Relaxed structures: In3GaAl3N7

In In3GaAl3N7, one In atom in 6 (site 1 of 3) was replaced by Y or Cd. All runs used one cell of 28 atoms, in which the atoms and the lattice relaxed.

In3GaAl3N7 (Cm), relaxed in r2SCAN:
{"group": "Cm", "cell": {"a": 14.398, "b": 3.277, "c": 8.033, "beta": 111.65}, "sites": [["Al", "2a", 0.2236, 0.5, 0.1365], ["Al", "2a", 0.2888, 0, 0.8638], ["Al", "2a", 0.4197, 0, 0.2896], ["Ga", "2a", 0.3552, 0.5, 0.5727], ["In", "2a", 0.0744, 0.5, 0.714], ["In", "2a", 0.1459, 0, 0.4192], ["In", "2a", 0.4981, 0.5, 0.0109], ["N", "2a", 0.0559, 0.5, 0.4376], ["N", "2a", 0.1594, 0, 0.1603], ["N", "2a", 0.2279, 0.5, 0.9001], ["N", "2a", 0.2926, 0, 0.6271], ["N", "2a", 0.3545, 0.5, 0.3235], ["N", "2a", 0.4144, 0, 0.0519], ["N", "2a", 0.4896, 0.5, 0.7428]]}

In3GaAl3N7 (Cm), relaxed in r2SCAN+rVV10:
{"group": "Cm", "cell": {"a": 14.369, "b": 3.27, "c": 8.016, "beta": 111.63}, "sites": [["Al", "2a", 0.2235, 0.5, 0.1364], ["Al", "2a", 0.2888, 0, 0.8636], ["Al", "2a", 0.4197, 0, 0.2898], ["Ga", "2a", 0.3551, 0.5, 0.5727], ["In", "2a", 0.0745, 0.5, 0.714], ["In", "2a", 0.146, 0, 0.4192], ["In", "2a", 0.4982, 0.5, 0.0111], ["N", "2a", 0.0559, 0.5, 0.4375], ["N", "2a", 0.1594, 0, 0.1602], ["N", "2a", 0.2279, 0.5, 0.9], ["N", "2a", 0.2927, 0, 0.627], ["N", "2a", 0.3544, 0.5, 0.3236], ["N", "2a", 0.4144, 0, 0.052], ["N", "2a", 0.4895, 0.5, 0.7429]]}

Y substituting for In (site 1 of 3) in In3GaAl3N7 (Cm), 1 in 6, relaxed in r2SCAN:
28
Lattice="0.0005 -6.5605 -0.0001 7.2724 -1.6407 0.0477 -3.0118 -3.2799 7.4459" pbc="T T T"
N 3.668 -6.558 0.782
N 3.696 -3.283 0.798
Al 2.689 -4.907 1.035
Al 2.696 -1.654 1.039
N -0.629 -6.559 1.946
N -0.617 -3.281 1.915
In 5.329 -6.555 2.19
In 5.339 -3.286 2.202
N 1.901 -8.202 2.797
N 1.881 -4.919 2.781
Ga 0.819 -6.565 3.195
Ga 0.818 -3.275 3.191
N 4.744 -9.854 4.265
N 4.756 -6.547 4.263
In 3.357 -4.922 4.333
In 3.398 -8.199 4.361
N 0.075 -6.575 5.032
N 0.058 -3.266 5.038
Al -0.968 -8.187 5.291
Al -0.951 -4.934 5.294
N 2.331 -4.919 6.235
N 2.426 -8.2 6.29
Al 1.39 -9.84 6.44
Al 1.392 -6.56 6.447
N -1.558 -8.174 7.073
N -1.551 -4.948 7.074
In -2.925 -6.56 7.36
Y 4.301 -4.923 7.365

Y substituting for In (site 1 of 3) in In3GaAl3N7 (Cm), 1 in 6, relaxed in PBEsol:
28
Lattice="0.0006 -6.5605 0 7.2564 -1.6407 0.0483 -3.0045 -3.28 7.444" pbc="T T T"
N 3.661 -6.558 0.786
N 3.689 -3.283 0.801
Al 2.684 -4.907 1.04
Al 2.69 -1.654 1.043
N -0.624 -6.558 1.94
N -0.616 -3.282 1.913
In 5.319 -6.557 2.186
In 5.329 -3.285 2.199
N 1.896 -8.202 2.802
N 1.877 -4.919 2.788
Ga 0.82 -6.565 3.197
Ga 0.818 -3.275 3.192
N 4.73 -9.853 4.256
N 4.743 -6.548 4.254
In 3.352 -4.923 4.334
In 3.391 -8.198 4.36
N 0.075 -6.575 5.028
N 0.058 -3.266 5.034
Al -0.967 -8.188 5.288
Al -0.948 -4.933 5.29
N 2.334 -4.92 6.236
N 2.426 -8.2 6.289
Al 1.39 -9.84 6.439
Al 1.391 -6.561 6.446
N -1.561 -8.178 7.072
N -1.554 -4.944 7.072
In -2.92 -6.56 7.357
Y 4.289 -4.923 7.365

Y substituting for In (site 1 of 3) in In3GaAl3N7 (Cm), 1 in 6, relaxed in r2SCAN+rVV10:
28
Lattice="0.0006 -6.5461 0 7.2592 -1.6371 0.0495 -3.0043 -3.2727 7.4296" pbc="T T T"
N 3.661 -6.543 0.784
N 3.69 -3.276 0.799
Al 2.685 -4.896 1.035
Al 2.691 -1.65 1.04
N -0.626 -6.544 1.94
N -0.614 -3.274 1.911
In 5.319 -6.541 2.186
In 5.329 -3.279 2.198
N 1.898 -8.184 2.792
N 1.878 -4.908 2.776
Ga 0.82 -6.551 3.188
Ga 0.817 -3.268 3.184
N 4.736 -9.833 4.258
N 4.748 -6.533 4.256
In 3.35 -4.912 4.324
In 3.392 -8.18 4.353
N 0.077 -6.561 5.02
N 0.06 -3.259 5.026
Al -0.964 -8.169 5.278
Al -0.946 -4.923 5.281
N 2.327 -4.909 6.223
N 2.423 -8.182 6.28
Al 1.389 -9.818 6.428
Al 1.391 -6.546 6.435
N -1.552 -8.156 7.057
N -1.544 -4.937 7.058
In -2.918 -6.545 7.342
Y 4.294 -4.913 7.347

Cd substituting for In (site 1 of 3) in In3GaAl3N7 (Cm), 1 in 6, spin-polarized, relaxed in r2SCAN:
28
Lattice="0.0004 -6.4895 -0.0005 7.2723 -1.6228 0.0259 -3.0344 -3.244 7.4688" pbc="T T T"
N 3.659 -6.486 0.763
N 3.675 -3.248 0.776
Al 2.67 -4.866 1.048
Al 2.674 -1.624 1.04
N -0.618 -3.246 1.92
N -0.632 -6.486 1.967
In 5.315 -6.495 2.157
In 5.323 -3.239 2.168
N 1.891 -8.113 2.796
N 1.894 -4.866 2.802
Ga 0.811 -6.487 3.199
Ga 0.817 -3.247 3.202
N 4.747 -9.737 4.227
N 4.753 -6.486 4.223
In 3.38 -8.11 4.358
In 3.374 -4.869 4.397
N 0.065 -6.499 5.049
N 0.052 -3.236 5.046
Al -0.986 -8.107 5.289
Al -0.977 -4.872 5.288
N 2.404 -8.112 6.285
N 2.333 -4.866 6.257
Al 1.385 -9.74 6.454
Al 1.386 -6.483 6.46
N -1.574 -8.063 7.077
N -1.572 -4.914 7.073
In 4.272 -8.111 7.408
Cd 4.265 -4.868 7.391

Cd substituting for In (site 1 of 3) in In3GaAl3N7 (Cm), 1 in 6, spin-polarized, relaxed in PBEsol:
28
Lattice="-0.0002 -6.5043 -0.0018 7.2462 -1.6258 0.0255 -3.0239 -3.2502 7.4587" pbc="T T T"
N 3.647 -6.501 0.764
N 3.661 -3.255 0.777
Al 2.654 -4.877 1.043
Al 2.657 -1.627 1.035
N -0.616 -3.253 1.915
N -0.632 -6.5 1.954
In 5.297 -6.506 2.147
In 5.305 -3.248 2.157
N 1.881 -8.131 2.795
N 1.886 -4.876 2.807
Ga 0.812 -6.501 3.196
Ga 0.814 -3.253 3.201
N 4.726 -9.757 4.211
N 4.732 -6.501 4.207
In 3.368 -8.127 4.35
In 3.368 -4.878 4.392
N 0.063 -6.512 5.035
N 0.052 -3.243 5.037
Al -0.987 -8.126 5.289
Al -0.977 -4.881 5.287
N 2.4 -8.129 6.275
N 2.332 -4.877 6.255
Al 1.383 -9.758 6.446
Al 1.383 -6.5 6.452
N -1.585 -8.089 7.07
N -1.582 -4.915 7.065
In -2.977 -6.501 7.37
Cd 4.262 -4.877 7.381

Cd substituting for In (site 1 of 3) in In3GaAl3N7 (Cm), 1 in 6, spin-polarized, relaxed in r2SCAN+rVV10:
28
Lattice="0.0004 -6.4744 -0.0005 7.2584 -1.619 0.0266 -3.0278 -3.2364 7.4529" pbc="T T T"
N 3.651 -6.471 0.763
N 3.667 -3.241 0.776
Al 2.664 -4.854 1.048
Al 2.667 -1.62 1.04
N -0.616 -3.238 1.916
N -0.629 -6.471 1.961
In 5.304 -6.48 2.152
In 5.312 -3.231 2.163
N 1.887 -8.094 2.791
N 1.891 -4.854 2.798
Ga 0.811 -6.471 3.193
Ga 0.816 -3.24 3.196
N 4.738 -9.715 4.219
N 4.745 -6.471 4.214
In 3.373 -8.091 4.349
In 3.368 -4.857 4.389
N 0.066 -6.484 5.037
N 0.053 -3.228 5.035
Al -0.983 -8.088 5.276
Al -0.974 -4.861 5.275
N 2.33 -4.854 6.247
N 2.4 -8.093 6.273
Al 1.383 -9.717 6.442
Al 1.383 -6.468 6.448
N -1.57 -8.045 7.062
N -1.569 -4.902 7.058
In 4.265 -8.092 7.391
Cd 4.258 -4.857 7.374
